Relaxed structures: W2Mo3Ni

In W2Mo3Ni, every Mo atom was replaced by Nb or Ta. Each began in the structure of W2Mo3Ni, and the atoms and the lattice relaxed within its symmetry.

W2Mo3Ni (Pmmm), unstable to distortion according to a learned potential, relaxed in PBEsol:
{"group": "Pmmm", "cell": {"a": 2.575, "b": 4.129, "c": 8.42}, "sites": [["Mo", "1c", 0, 0, 0.5], ["Mo", "2t", 0.5, 0.5, 0.3245], ["Ni", "1f", 0.5, 0.5, 0], ["W", "2q", 0, 0, 0.1557]]}

W2Mo3Ni (Pmmm), unstable to distortion according to a learned potential, relaxed in r2SCAN+rVV10:
{"group": "Pmmm", "cell": {"a": 2.583, "b": 4.127, "c": 8.478}, "sites": [["Mo", "1c", 0, 0, 0.5], ["Mo", "2t", 0.5, 0.5, 0.3234], ["Ni", "1f", 0.5, 0.5, 0], ["W", "2q", 0, 0, 0.1545]]}

W2Mo3Ni (Pmmm), unstable to distortion according to a learned potential, relaxed in HSE06:
{"group": "Pmmm", "cell": {"a": 2.566, "b": 4.137, "c": 8.503}, "sites": [["Mo", "1c", 0, 0, 0.5], ["Mo", "2t", 0.5, 0.5, 0.323], ["Ni", "1f", 0.5, 0.5, 0], ["W", "2q", 0, 0, 0.1544]]}

W2Nb3Ni (Pmmm), unstable to distortion according to a learned potential, relaxed in PBEsol:
{"group": "Pmmm", "cell": {"a": 2.617, "b": 4.065, "c": 9.023}, "sites": [["Nb", "1c", 0, 0, 0.5], ["Nb", "2t", 0.5, 0.5, 0.3157], ["Ni", "1f", 0.5, 0.5, 0], ["W", "2q", 0, 0, 0.1443]]}

W2Nb3Ni (Pmmm), unstable to distortion according to a learned potential, relaxed in HSE06:
{"group": "Pmmm", "cell": {"a": 2.625, "b": 4.044, "c": 9.156}, "sites": [["Nb", "1c", 0, 0, 0.5], ["Nb", "2t", 0.5, 0.5, 0.3148], ["Ni", "1f", 0.5, 0.5, 0], ["W", "2q", 0, 0, 0.1429]]}

W2Ta3Ni (P4/mmm), relaxed in r2SCAN:
{"group": "P4/mmm", "cell": {"a": 3.248, "c": 9.1}, "sites": [["Ni", "1c", 0.5, 0.5, 0], ["Ta", "1b", 0, 0, 0.5], ["Ta", "2h", 0.5, 0.5, 0.3163], ["W", "2g", 0, 0, 0.1448]]}

W2Ta3Ni (P4/mmm), relaxed in PBEsol:
{"group": "P4/mmm", "cell": {"a": 3.233, "c": 9.037}, "sites": [["Ni", "1c", 0.5, 0.5, 0], ["Ta", "1b", 0, 0, 0.5], ["Ta", "2h", 0.5, 0.5, 0.3167], ["W", "2g", 0, 0, 0.1455]]}

W2Ta3Ni (started in P4/mmm), relaxed in r2SCAN+rVV10:
{"group": "Pmmm", "cell": {"a": 3.238, "b": 3.239, "c": 9.075}, "sites": [["Ni", "1f", 0.5, 0.5, 0], ["Ta", "1c", 0, 0, 0.5], ["Ta", "2t", 0.5, 0.5, 0.3165], ["W", "2q", 0, 0, 0.1449]]}

W2Ta3Ni (started in P4/mmm), relaxed in HSE06:
{"group": "Pmmm", "cell": {"a": 3.247, "b": 3.257, "c": 9.061}, "sites": [["Ni", "1f", 0.5, 0.5, 0], ["Ta", "1c", 0, 0, 0.5], ["Ta", "2t", 0.5, 0.5, 0.3156], ["W", "2q", 0, 0, 0.1444]]}

W2Nb3Ni (Pmmm), held on the lattice of W2Mo3Ni, relaxed in r2SCAN:
{"group": "Pmmm", "cell": {"a": 2.587, "b": 4.14, "c": 8.504}, "sites": [["Nb", "1c", 0, 0, 0.5], ["Nb", "2t", 0.5, 0.5, 0.3182], ["Ni", "1f", 0.5, 0.5, 0], ["W", "2q", 0, 0, 0.1482]]}

W2Nb3Ni (Pmmm), held on the lattice of W2Mo3Ni, relaxed in PBEsol:
{"group": "Pmmm", "cell": {"a": 2.575, "b": 4.128, "c": 8.419}, "sites": [["Nb", "1c", 0, 0, 0.5], ["Nb", "2t", 0.5, 0.5, 0.3185], ["Ni", "1f", 0.5, 0.5, 0], ["W", "2q", 0, 0, 0.1491]]}

W2Nb3Ni (Pmmm), held on the lattice of W2Mo3Ni, relaxed in r2SCAN+rVV10:
{"group": "Pmmm", "cell": {"a": 2.583, "b": 4.127, "c": 8.478}, "sites": [["Nb", "1c", 0, 0, 0.5], ["Nb", "2t", 0.5, 0.5, 0.3183], ["Ni", "1f", 0.5, 0.5, 0], ["W", "2q", 0, 0, 0.1483]]}

W2Nb3Ni (Pmmm), held on the lattice of W2Mo3Ni, relaxed in HSE06:
{"group": "Pmmm", "cell": {"a": 2.566, "b": 4.137, "c": 8.504}, "sites": [["Nb", "1c", 0, 0, 0.5], ["Nb", "2t", 0.5, 0.5, 0.318], ["Ni", "1f", 0.5, 0.5, 0], ["W", "2q", 0, 0, 0.1485]]}
